Relaxed structures: In2GaAl2As5

In In2GaAl2As5, every Ga atom was replaced by B or Sb. Each began in the structure of In2GaAl2As5, and the atoms and the lattice relaxed within its symmetry.

In2SbAl2As5 (R3m), held on the lattice of In2GaAl2As5, relaxed in PBEsol:
{"group": "R3m", "cell": {"a": 4.125, "c": 50.618}, "sites": [["Al", "3a", 0, 0, 0.2042], ["Al", "3a", 0, 0, 0.5971], ["As", "3a", 0, 0, 0.1571], ["As", "3a", 0, 0, 0.3442], ["As", "3a", 0, 0, 0.5496], ["As", "3a", 0, 0, 0.7563], ["As", "3a", 0, 0, 0.9423], ["In", "3a", 0, 0, 0.8069], ["In", "3a", 0, 0, 0.993], ["Sb", "3a", 0, 0, 0.3992]]}
